Relaxed structures: In5Al3N8

In In5Al3N8, a fraction x of the Al atoms was replaced by Ga. Every composition used one cell of 16 atoms with 3 of these sites, and the atoms and the lattice relaxed.

In5Al3N8 (Cm), relaxed in r2SCAN (our DFT code):
{"group": "Cm", "cell": {"a": 22.063, "b": 3.347, "c": 5.852, "beta": 95.11}, "sites": [["Al", "2a", 0.0275, 0, 0.3408], ["Al", "2a", 0.2817, 0, 0.0993], ["Al", "2a", 0.4095, 0, 0.4623], ["In", "2a", 0.0274, 0.5, 0.8325], ["In", "2a", 0.1537, 0.5, 0.2207], ["In", "2a", 0.1594, 0, 0.7163], ["In", "2a", 0.2883, 0.5, 0.5869], ["In", "2a", 0.4032, 0.5, 0.9804], ["N", "2a", 0.0001, 0, 0.0272], ["N", "2a", 0.1141, 0, 0.3775], ["N", "2a", 0.1236, 0.5, 0.8713], ["N", "2a", 0.2531, 0.5, 0.2272], ["N", "2a", 0.2577, 0, 0.778], ["N", "2a", 0.3676, 0, 0.16], ["N", "2a", 0.3867, 0.5, 0.6044], ["N", "2a", 0.4964, 0, 0.4653]]}

In5Al3N8 (Cm), relaxed in r2SCAN+rVV10 (our DFT code):
{"group": "Cm", "cell": {"a": 22.016, "b": 3.339, "c": 5.839, "beta": 95.09}, "sites": [["Al", "2a", 0.0275, 0, 0.3408], ["Al", "2a", 0.2816, 0, 0.0994], ["Al", "2a", 0.4095, 0, 0.4625], ["In", "2a", 0.0274, 0.5, 0.8321], ["In", "2a", 0.1536, 0.5, 0.2207], ["In", "2a", 0.1595, 0, 0.7162], ["In", "2a", 0.2883, 0.5, 0.5866], ["In", "2a", 0.4032, 0.5, 0.9805], ["N", "2a", 0.0001, 0, 0.0271], ["N", "2a", 0.1141, 0, 0.3777], ["N", "2a", 0.1236, 0.5, 0.8712], ["N", "2a", 0.253, 0.5, 0.2271], ["N", "2a", 0.2578, 0, 0.7779], ["N", "2a", 0.3675, 0, 0.1604], ["N", "2a", 0.3868, 0.5, 0.6047], ["N", "2a", 0.4965, 0, 0.4651]]}

In5Al3N8 (Cm), relaxed in MS0 (VASP):
{"group": "Cm", "cell": {"a": 22.105, "b": 3.35, "c": 5.861, "beta": 95.15}, "sites": [["Al", "2a", 0.0274, 0, 0.3403], ["Al", "2a", 0.2817, 0, 0.1002], ["Al", "2a", 0.4094, 0, 0.4621], ["In", "2a", 0.0274, 0.5, 0.8309], ["In", "2a", 0.1535, 0.5, 0.221], ["In", "2a", 0.1598, 0, 0.7168], ["In", "2a", 0.2885, 0.5, 0.5873], ["In", "2a", 0.4033, 0.5, 0.9807], ["N", "2a", 0.0002, 0, 0.0274], ["N", "2a", 0.1137, 0, 0.3782], ["N", "2a", 0.1235, 0.5, 0.8711], ["N", "2a", 0.2532, 0.5, 0.2267], ["N", "2a", 0.2581, 0, 0.7795], ["N", "2a", 0.3673, 0, 0.1614], ["N", "2a", 0.3871, 0.5, 0.6035], ["N", "2a", 0.4961, 0, 0.4629]]}

In5Al3N8 (Cm), relaxed in HISS (our DFT code):
{"group": "Cm", "cell": {"a": 21.875, "b": 3.325, "c": 5.796, "beta": 95.08}, "sites": [["Al", "2a", 0.0278, 0, 0.3405], ["Al", "2a", 0.2816, 0, 0.0983], ["Al", "2a", 0.4094, 0, 0.4625], ["In", "2a", 0.0277, 0.5, 0.8338], ["In", "2a", 0.1537, 0.5, 0.2201], ["In", "2a", 0.159, 0, 0.7169], ["In", "2a", 0.2881, 0.5, 0.5872], ["In", "2a", 0.4034, 0.5, 0.9809], ["N", "2a", 0, 0, 0.0257], ["N", "2a", 0.1149, 0, 0.377], ["N", "2a", 0.1237, 0.5, 0.8711], ["N", "2a", 0.2528, 0.5, 0.2289], ["N", "2a", 0.2572, 0, 0.7752], ["N", "2a", 0.368, 0, 0.1575], ["N", "2a", 0.386, 0.5, 0.6063], ["N", "2a", 0.4967, 0, 0.4681]]}

In5Al2GaN8 (Cm), relaxed in r2SCAN (our DFT code):
{"group": "Cm", "cell": {"a": 22.146, "b": 3.361, "c": 5.871, "beta": 95.19}, "sites": [["Al", "2a", 0.2821, 0, 0.0992], ["Al", "2a", 0.4084, 0, 0.4629], ["Ga", "2a", 0.0276, 0, 0.3418], ["In", "2a", 0.0277, 0.5, 0.8333], ["In", "2a", 0.1548, 0.5, 0.219], ["In", "2a", 0.1596, 0, 0.7179], ["In", "2a", 0.2877, 0.5, 0.5874], ["In", "2a", 0.4028, 0.5, 0.9796], ["N", "2a", 0.1167, 0, 0.3771], ["N", "2a", 0.1236, 0.5, 0.8708], ["N", "2a", 0.2538, 0.5, 0.2266], ["N", "2a", 0.2577, 0, 0.7786], ["N", "2a", 0.3678, 0, 0.1592], ["N", "2a", 0.3858, 0.5, 0.6039], ["N", "2a", 0.4948, 0, 0.4721], ["N", "2a", 0.4992, 0.5, 0.0207]]}

In5Al2GaN8 (Cm), relaxed in PBEsol (our DFT code):
{"group": "Cm", "cell": {"a": 22.113, "b": 3.36, "c": 5.859, "beta": 95.12}, "sites": [["Al", "2a", 0.0917, 0.5, 0.5364], ["Al", "2a", 0.2181, 0.5, 0.9011], ["Ga", "2a", 0.4722, 0.5, 0.6576], ["In", "2a", 0.0973, 0, 0.0203], ["In", "2a", 0.2123, 0, 0.413], ["In", "2a", 0.3405, 0.5, 0.2824], ["In", "2a", 0.3452, 0, 0.7811], ["In", "2a", 0.4724, 0, 0.1662], ["N", "2a", 0.0008, 0, 0.9793], ["N", "2a", 0.0049, 0.5, 0.5273], ["N", "2a", 0.1142, 0, 0.3953], ["N", "2a", 0.1322, 0.5, 0.8411], ["N", "2a", 0.2425, 0.5, 0.2229], ["N", "2a", 0.2463, 0, 0.7735], ["N", "2a", 0.3765, 0, 0.1294], ["N", "2a", 0.3831, 0.5, 0.6232]]}

In5Al2GaN8 (Cm), relaxed in r2SCAN+rVV10 (our DFT code):
{"group": "Cm", "cell": {"a": 22.095, "b": 3.353, "c": 5.858, "beta": 95.18}, "sites": [["Al", "2a", 0.282, 0, 0.0992], ["Al", "2a", 0.4084, 0, 0.4632], ["Ga", "2a", 0.0276, 0, 0.3419], ["In", "2a", 0.0277, 0.5, 0.833], ["In", "2a", 0.1547, 0.5, 0.219], ["In", "2a", 0.1597, 0, 0.7177], ["In", "2a", 0.2878, 0.5, 0.587], ["In", "2a", 0.4027, 0.5, 0.9797], ["N", "2a", 0.1166, 0, 0.3773], ["N", "2a", 0.1235, 0.5, 0.8707], ["N", "2a", 0.2537, 0.5, 0.2264], ["N", "2a", 0.2578, 0, 0.7784], ["N", "2a", 0.3677, 0, 0.1596], ["N", "2a", 0.3859, 0.5, 0.6043], ["N", "2a", 0.4949, 0, 0.4719], ["N", "2a", 0.4992, 0.5, 0.0207]]}

In5Al2GaN8 (Cm), relaxed in MS0 (VASP):
{"group": "Cm", "cell": {"a": 22.183, "b": 3.366, "c": 5.879, "beta": 95.23}, "sites": [["Al", "2a", 0.2821, 0, 0.0999], ["Al", "2a", 0.4082, 0, 0.4629], ["Ga", "2a", 0.0277, 0, 0.3411], ["In", "2a", 0.0277, 0.5, 0.8317], ["In", "2a", 0.1546, 0.5, 0.2195], ["In", "2a", 0.16, 0, 0.7183], ["In", "2a", 0.2877, 0.5, 0.5876], ["In", "2a", 0.4029, 0.5, 0.9799], ["N", "2a", 0.1163, 0, 0.3777], ["N", "2a", 0.1236, 0.5, 0.8706], ["N", "2a", 0.2538, 0.5, 0.2257], ["N", "2a", 0.258, 0, 0.78], ["N", "2a", 0.3675, 0, 0.1604], ["N", "2a", 0.386, 0.5, 0.603], ["N", "2a", 0.4945, 0, 0.4704], ["N", "2a", 0.4995, 0.5, 0.0212]]}

In5Al2GaN8 (Cm), relaxed in HISS (our DFT code):
{"group": "Cm", "cell": {"a": 21.951, "b": 3.337, "c": 5.816, "beta": 95.14}, "sites": [["Al", "2a", 0.282, 0, 0.0981], ["Al", "2a", 0.4084, 0, 0.4629], ["Ga", "2a", 0.0278, 0, 0.3417], ["In", "2a", 0.0279, 0.5, 0.8346], ["In", "2a", 0.1547, 0.5, 0.2188], ["In", "2a", 0.1592, 0, 0.7183], ["In", "2a", 0.2876, 0.5, 0.5875], ["In", "2a", 0.403, 0.5, 0.9797], ["N", "2a", 0.1173, 0, 0.3769], ["N", "2a", 0.1237, 0.5, 0.871], ["N", "2a", 0.2535, 0.5, 0.2283], ["N", "2a", 0.2572, 0, 0.7758], ["N", "2a", 0.3681, 0, 0.1566], ["N", "2a", 0.3852, 0.5, 0.6057], ["N", "2a", 0.4953, 0, 0.4742], ["N", "2a", 0.4992, 0.5, 0.0197]]}

In5AlGa2N8 (Cm), relaxed in r2SCAN (our DFT code):
{"group": "Cm", "cell": {"a": 22.231, "b": 3.375, "c": 5.89, "beta": 95.2}, "sites": [["Al", "2a", 0.0913, 0.5, 0.5367], ["Ga", "2a", 0.2181, 0.5, 0.9006], ["Ga", "2a", 0.4726, 0.5, 0.6582], ["In", "2a", 0.0962, 0, 0.0223], ["In", "2a", 0.212, 0, 0.4117], ["In", "2a", 0.3409, 0.5, 0.2824], ["In", "2a", 0.3464, 0, 0.7798], ["In", "2a", 0.4719, 0, 0.1667], ["N", "2a", 0.0001, 0, 0.9799], ["N", "2a", 0.0051, 0.5, 0.5273], ["N", "2a", 0.1141, 0, 0.397], ["N", "2a", 0.1299, 0.5, 0.842], ["N", "2a", 0.2432, 0.5, 0.2287], ["N", "2a", 0.2481, 0, 0.7659], ["N", "2a", 0.3762, 0, 0.1287], ["N", "2a", 0.384, 0.5, 0.6222]]}

In5AlGa2N8 (Cm), relaxed in PBEsol (our DFT code):
{"group": "Cm", "cell": {"a": 22.198, "b": 3.372, "c": 5.879, "beta": 95.17}, "sites": [["Al", "2a", 0.4087, 0, 0.4639], ["Ga", "2a", 0.0275, 0, 0.3423], ["Ga", "2a", 0.2818, 0, 0.0992], ["In", "2a", 0.0281, 0.5, 0.8336], ["In", "2a", 0.1537, 0.5, 0.2202], ["In", "2a", 0.1591, 0, 0.7174], ["In", "2a", 0.2879, 0.5, 0.5882], ["In", "2a", 0.4038, 0.5, 0.9777], ["N", "2a", 0.1162, 0, 0.3776], ["N", "2a", 0.1238, 0.5, 0.8712], ["N", "2a", 0.2519, 0.5, 0.234], ["N", "2a", 0.2566, 0, 0.7706], ["N", "2a", 0.3701, 0, 0.1573], ["N", "2a", 0.3858, 0.5, 0.6037], ["N", "2a", 0.4951, 0, 0.4731], ["N", "2a", 0.4999, 0.5, 0.02]]}

In5AlGa2N8 (Cm), relaxed in r2SCAN+rVV10 (our DFT code):
{"group": "Cm", "cell": {"a": 22.177, "b": 3.366, "c": 5.876, "beta": 95.19}, "sites": [["Al", "2a", 0.4088, 0, 0.4636], ["Ga", "2a", 0.0274, 0, 0.3418], ["Ga", "2a", 0.2818, 0, 0.0995], ["In", "2a", 0.0281, 0.5, 0.833], ["In", "2a", 0.1535, 0.5, 0.2202], ["In", "2a", 0.1593, 0, 0.7174], ["In", "2a", 0.2881, 0.5, 0.588], ["In", "2a", 0.4037, 0.5, 0.9779], ["N", "2a", 0.1159, 0, 0.3781], ["N", "2a", 0.1238, 0.5, 0.8712], ["N", "2a", 0.2518, 0.5, 0.234], ["N", "2a", 0.2569, 0, 0.7713], ["N", "2a", 0.37, 0, 0.1584], ["N", "2a", 0.386, 0.5, 0.6033], ["N", "2a", 0.4949, 0, 0.4724], ["N", "2a", 0.4999, 0.5, 0.0201]]}

In5AlGa2N8 (Cm), relaxed in HISS (our DFT code):
{"group": "Cm", "cell": {"a": 22.031, "b": 3.348, "c": 5.834, "beta": 95.17}, "sites": [["Al", "2a", 0.0913, 0.5, 0.5368], ["Ga", "2a", 0.2182, 0.5, 0.9013], ["Ga", "2a", 0.4724, 0.5, 0.6583], ["In", "2a", 0.096, 0, 0.0219], ["In", "2a", 0.2123, 0, 0.4115], ["In", "2a", 0.3412, 0.5, 0.2822], ["In", "2a", 0.3463, 0, 0.7802], ["In", "2a", 0.4717, 0, 0.1656], ["N", "2a", 0.0001, 0, 0.9809], ["N", "2a", 0.0046, 0.5, 0.5254], ["N", "2a", 0.1148, 0, 0.395], ["N", "2a", 0.1297, 0.5, 0.8444], ["N", "2a", 0.2437, 0.5, 0.2305], ["N", "2a", 0.2482, 0, 0.765], ["N", "2a", 0.3761, 0, 0.1286], ["N", "2a", 0.3834, 0.5, 0.6225]]}

In5Ga3N8 (Cm), relaxed in r2SCAN (our DFT code):
{"group": "Cm", "cell": {"a": 22.306, "b": 3.389, "c": 5.911, "beta": 95.23}, "sites": [["Ga", "2a", 0.0285, 0, 0.3414], ["Ga", "2a", 0.2814, 0, 0.0982], ["Ga", "2a", 0.4088, 0, 0.462], ["In", "2a", 0.0283, 0.5, 0.8359], ["In", "2a", 0.1541, 0.5, 0.22], ["In", "2a", 0.1585, 0, 0.7178], ["In", "2a", 0.287, 0.5, 0.5894], ["In", "2a", 0.4039, 0.5, 0.9777], ["N", "2a", 0.1168, 0, 0.3769], ["N", "2a", 0.1238, 0.5, 0.8721], ["N", "2a", 0.2521, 0.5, 0.2342], ["N", "2a", 0.2559, 0, 0.7711], ["N", "2a", 0.3693, 0, 0.1493], ["N", "2a", 0.3842, 0.5, 0.6088], ["N", "2a", 0.4974, 0, 0.4742], ["N", "2a", 0.4999, 0.5, 0.0211]]}

In5Ga3N8 (Cm), relaxed in PBEsol (our DFT code):
{"group": "Cm", "cell": {"a": 22.272, "b": 3.384, "c": 5.901, "beta": 95.22}, "sites": [["Ga", "2a", 0.0285, 0, 0.3419], ["Ga", "2a", 0.2813, 0, 0.0983], ["Ga", "2a", 0.4088, 0, 0.4621], ["In", "2a", 0.0283, 0.5, 0.8361], ["In", "2a", 0.1542, 0.5, 0.2201], ["In", "2a", 0.1585, 0, 0.7178], ["In", "2a", 0.2869, 0.5, 0.5894], ["In", "2a", 0.4039, 0.5, 0.9772], ["N", "2a", 0.1169, 0, 0.3768], ["N", "2a", 0.1238, 0.5, 0.8721], ["N", "2a", 0.2521, 0.5, 0.2343], ["N", "2a", 0.2558, 0, 0.7707], ["N", "2a", 0.3693, 0, 0.1488], ["N", "2a", 0.3841, 0.5, 0.6088], ["N", "2a", 0.4975, 0, 0.4747], ["N", "2a", 0.4999, 0.5, 0.0209]]}

In5Ga3N8 (Cm), relaxed in r2SCAN+rVV10 (our DFT code):
{"group": "Cm", "cell": {"a": 22.25, "b": 3.379, "c": 5.896, "beta": 95.23}, "sites": [["Ga", "2a", 0.0285, 0, 0.3415], ["Ga", "2a", 0.2813, 0, 0.0983], ["Ga", "2a", 0.4089, 0, 0.4622], ["In", "2a", 0.0283, 0.5, 0.8356], ["In", "2a", 0.154, 0.5, 0.22], ["In", "2a", 0.1587, 0, 0.7177], ["In", "2a", 0.2871, 0.5, 0.5891], ["In", "2a", 0.4038, 0.5, 0.9778], ["N", "2a", 0.1167, 0, 0.3771], ["N", "2a", 0.1238, 0.5, 0.872], ["N", "2a", 0.2521, 0.5, 0.2341], ["N", "2a", 0.256, 0, 0.7711], ["N", "2a", 0.3692, 0, 0.1497], ["N", "2a", 0.3843, 0.5, 0.6089], ["N", "2a", 0.4975, 0, 0.4739], ["N", "2a", 0.4999, 0.5, 0.0211]]}

In5Ga3N8 (Cm), relaxed in HISS (our DFT code):
{"group": "Cm", "cell": {"a": 22.105, "b": 3.36, "c": 5.854, "beta": 95.21}, "sites": [["Ga", "2a", 0.0913, 0.5, 0.5377], ["Ga", "2a", 0.2186, 0.5, 0.9023], ["Ga", "2a", 0.4714, 0.5, 0.6586], ["In", "2a", 0.096, 0, 0.0223], ["In", "2a", 0.2133, 0, 0.4104], ["In", "2a", 0.3417, 0.5, 0.2819], ["In", "2a", 0.3458, 0, 0.7803], ["In", "2a", 0.4714, 0, 0.1633], ["N", "2a", 0.0001, 0, 0.9801], ["N", "2a", 0.0024, 0.5, 0.524], ["N", "2a", 0.1164, 0, 0.3901], ["N", "2a", 0.1304, 0.5, 0.8523], ["N", "2a", 0.2445, 0.5, 0.2306], ["N", "2a", 0.248, 0, 0.7648], ["N", "2a", 0.3761, 0, 0.1278], ["N", "2a", 0.3827, 0.5, 0.6234]]}
